Relaxed structures: BeZnTe2

Films of BeZnTe2 with (010) faces were cut to different thicknesses. Each has the bulk's composition, and bare surfaces. Indices refer to the conventional cell of the ordered crystal (Pmc21). On the hexagonal axes of the simpler crystal in which Be and Zn aren't told apart, (010) is of the type {10-10}. The in-plane lattice was held at the bulk's, and all atoms relaxed.

The (010) surface of BeZnTe2 (Pmc21), 7.1 Å film, relaxed in HSE06:
8
Lattice="6.8396 0 0 0 4.1363 0 0 0 17.7101" pbc="T T F"
Te 2.669 0 6.332
Zn 0.249 0 7.057
Be 3.236 2.068 7.565
Te 5.742 2.068 7.824
Te 2.322 2.068 9.886
Be 6.656 2.068 10.145
Zn 3.669 0 10.653
Te 6.089 0 11.378

The (010) surface of BeZnTe2 (Pmc21), 7.1 Å film, relaxed in PBEsol:
8
Lattice="6.7806 0 0 0 4.103 0 0 0 17.7101" pbc="T T F"
Te 2.647 0 6.339
Zn 0.258 0 7.095
Be 3.2 2.051 7.58
Te 5.689 2.051 7.825
Te 2.299 2.051 9.885
Be 6.59 2.051 10.13
Zn 3.648 0 10.615
Te 6.038 0 11.371

The (010) surface of BeZnTe2 (Pmc21), 7.1 Å film, relaxed in r2SCAN:
8
Lattice="6.8426 0 0 0 4.1386 0 0 0 17.7101" pbc="T T F"
Te 2.657 0 6.329
Zn 0.253 0 7.068
Be 3.236 2.069 7.565
Te 5.756 2.069 7.805
Te 2.334 2.069 9.905
Be 6.657 2.069 10.145
Zn 3.674 0 10.642
Te 6.078 0 11.381

The (010) surface of BeZnTe2 (Pmc21), 7.1 Å film, relaxed in r2SCAN+rVV10:
8
Lattice="6.8148 0 0 0 4.1191 0 0 0 17.7101" pbc="T T F"
Te 2.649 0 6.324
Zn 0.254 0 7.075
Be 3.222 2.06 7.563
Te 5.729 2.06 7.814
Te 2.321 2.06 9.896
Be 6.629 2.06 10.147
Zn 3.661 0 10.635
Te 6.057 0 11.386

The (010) surface of BeZnTe2 (Pmc21), 14.3 Å film, relaxed in HSE06:
16
Lattice="6.8396 0 0 0 4.1363 0 0 0 24.8471" pbc="T T F"
Te 2.731 0 6.311
Zn 0.309 0 7.002
Be 3.278 2.068 7.558
Te 5.788 2.068 7.753
Te 2.387 2.068 9.857
Be 6.77 2.068 10.014
Te 6.013 0 11.14
Zn 3.358 0 11.16
Te 2.593 0 13.707
Zn 6.777 0 13.687
Be 3.35 2.068 14.833
Te 5.806 2.068 14.99
Te 2.368 2.068 17.094
Be 6.698 2.068 17.289
Zn 3.728 0 17.845
Te 6.15 0 18.536

The (010) surface of BeZnTe2 (Pmc21), 14.3 Å film, relaxed in PBEsol:
16
Lattice="6.7806 0 0 0 4.103 0 0 0 24.8471" pbc="T T F"
Te 2.711 0 6.355
Zn 0.321 0 7.084
Be 3.246 2.051 7.607
Te 5.736 2.051 7.792
Te 2.37 2.051 9.892
Be 6.708 2.051 10.044
Zn 3.327 0 11.175
Te 5.951 0 11.162
Te 2.561 0 13.685
Zn 6.717 0 13.672
Be 3.318 2.051 14.803
Te 5.76 2.051 14.955
Te 2.346 2.051 17.055
Be 6.636 2.051 17.24
Zn 3.711 0 17.763
Te 6.101 0 18.492

The (010) surface of BeZnTe2 (Pmc21), 14.3 Å film, relaxed in r2SCAN:
16
Lattice="6.8426 0 0 0 4.1386 0 0 0 24.8471" pbc="T T F"
Te 2.718 0 6.312
Zn 0.313 0 7.021
Be 3.278 2.069 7.563
Te 5.801 2.069 7.742
Te 2.398 2.069 9.877
Be 6.775 2.069 10.022
Zn 3.36 0 11.166
Te 6.004 0 11.152
Te 2.583 0 13.696
Zn 6.781 0 13.681
Be 3.354 2.069 14.825
Te 5.819 2.069 14.97
Te 2.38 2.069 17.106
Be 6.699 2.069 17.284
Zn 3.734 0 17.826
Te 6.139 0 18.535

The (010) surface of BeZnTe2 (Pmc21), 14.3 Å film, relaxed in r2SCAN+rVV10:
16
Lattice="6.8148 0 0 0 4.1191 0 0 0 24.8471" pbc="T T F"
Te 2.711 0 6.325
Zn 0.314 0 7.043
Be 3.264 2.06 7.578
Te 5.774 2.06 7.764
Te 2.387 2.06 9.885
Be 6.747 2.06 10.036
Zn 3.347 0 11.17
Te 5.979 0 11.161
Te 2.571 0 13.686
Zn 6.755 0 13.678
Be 3.339 2.06 14.812
Te 5.795 2.06 14.962
Te 2.367 2.06 17.083
Be 6.671 2.06 17.269
Zn 3.721 0 17.804
Te 6.118 0 18.522

The (010) surface of BeZnTe2 (Pmc21), 21.4 Å film, relaxed in HSE06:
24
Lattice="6.8396 0 0 0 4.1363 0 0 0 31.9842" pbc="T T F"
Te 2.749 0 6.276
Zn 0.326 0 6.961
Be 3.296 2.068 7.524
Te 5.805 2.068 7.71
Te 2.405 2.068 9.823
Be 6.788 2.068 9.97
Zn 3.37 0 11.133
Te 6.028 0 11.093
Zn 6.808 0 13.629
Te 2.615 0 13.683
Be 3.361 2.068 14.821
Te 5.818 2.068 14.923
Te 2.398 2.068 17.061
Be 6.78 2.068 17.163
Te 6.035 0 18.302
Zn 3.388 0 18.355
Te 2.608 0 20.891
Zn 6.79 0 20.851
Be 3.369 2.068 22.014
Te 5.824 2.068 22.161
Te 2.386 2.068 24.274
Be 6.716 2.068 24.46
Zn 3.746 0 25.023
Te 6.169 0 25.708

The (010) surface of BeZnTe2 (Pmc21), 21.4 Å film, relaxed in PBEsol:
24
Lattice="6.7806 0 0 0 4.103 0 0 0 31.9842" pbc="T T F"
Te 2.73 0 6.359
Zn 0.339 0 7.082
Be 3.264 2.051 7.611
Te 5.755 2.051 7.787
Te 2.389 2.051 9.897
Be 6.727 2.051 10.038
Zn 3.34 0 11.187
Te 5.966 0 11.152
Te 2.583 0 13.7
Zn 6.748 0 13.653
Be 3.33 2.051 14.827
Te 5.772 2.051 14.925
Te 2.382 2.051 17.059
Be 6.72 2.051 17.158
Zn 3.358 0 18.331
Te 5.974 0 18.284
Te 2.576 0 20.832
Zn 6.731 0 20.798
Be 3.336 2.051 21.946
Te 5.779 2.051 22.087
Te 2.364 2.051 24.197
Be 6.655 2.051 24.373
Zn 3.729 0 24.903
Te 6.12 0 25.626

The (010) surface of BeZnTe2 (Pmc21), 21.4 Å film, relaxed in r2SCAN:
24
Lattice="6.8426 0 0 0 4.1386 0 0 0 31.9842" pbc="T T F"
Te 2.737 0 6.282
Zn 0.331 0 6.987
Be 3.295 2.069 7.534
Te 5.819 2.069 7.705
Te 2.416 2.069 9.849
Be 6.793 2.069 9.984
Zn 3.372 0 11.144
Te 6.019 0 11.111
Zn 6.811 0 13.63
Te 2.604 0 13.676
Be 3.363 2.069 14.819
Te 5.83 2.069 14.91
Te 2.409 2.069 17.075
Be 6.784 2.069 17.165
Te 6.025 0 18.308
Zn 3.39 0 18.354
Zn 6.794 0 20.84
Te 2.598 0 20.874
Be 3.372 2.069 22
Te 5.837 2.069 22.135
Te 2.398 2.069 24.279
Be 6.717 2.069 24.45
Zn 3.752 0 24.997
Te 6.158 0 25.702

The (010) surface of BeZnTe2 (Pmc21), 21.4 Å film, relaxed in r2SCAN+rVV10:
24
Lattice="6.8148 0 0 0 4.1191 0 0 0 31.9842" pbc="T T F"
Te 2.73 0 6.313
Zn 0.331 0 7.026
Be 3.281 2.06 7.567
Te 5.792 2.06 7.744
Te 2.405 2.06 9.875
Be 6.765 2.06 10.014
Te 5.994 0 11.136
Zn 3.36 0 11.166
Zn 6.785 0 13.642
Te 2.593 0 13.684
Be 3.349 2.06 14.822
Te 5.806 2.06 14.915
Te 2.398 2.06 17.069
Be 6.757 2.06 17.162
Zn 3.377 0 18.342
Te 6 0 18.3
Te 2.586 0 20.848
Zn 6.767 0 20.818
Be 3.358 2.06 21.97
Te 5.813 2.06 22.109
Te 2.385 2.06 24.24
Be 6.689 2.06 24.417
Zn 3.739 0 24.959
Te 6.137 0 25.671
